Relaxed structures: LaCo2As2

Films of LaCo2As2 with (101) faces were cut to different thicknesses. Each has the bulk's composition, and bare surfaces. The in-plane lattice was held at the bulk's, and all atoms relaxed.

The (101) surface of LaCo2As2 (I4/mmm), 3.8 Å film, spin-polarized, relaxed in PBE (GPAW):
5
Lattice="6.0171 0.003 0 -1.3784 3.8294 0 0 0 15.7383" pbc="T T F"
As -0.236 2.078 6.454
Co 1.206 0.434 7.184
La 3.258 3.336 7.869
Co 0.672 2.405 8.554
As 2.114 0.761 9.285

The (101) surface of LaCo2As2 (I4/mmm), 11.4 Å film, spin-polarized, relaxed in PBE (GPAW):
15
Lattice="6.0171 0.003 0 -1.3784 3.8294 0 0 0 23.325" pbc="T T F"
As 0.047 2.18 6.46
Co 1.427 0.514 7.164
La 3.306 3.353 7.731
Co 0.306 2.273 8.836
As 2.008 0.723 9.318
As 4.573 1.646 10.245
Co 0.253 0.091 10.737
La 1.878 2.839 11.663
Co 4.88 1.757 12.588
As 0.561 0.202 13.08
As 3.126 1.125 14.007
Co 3.449 3.404 14.489
La 0.449 2.324 15.594
Co 3.707 1.334 16.161
As 3.708 3.498 16.865
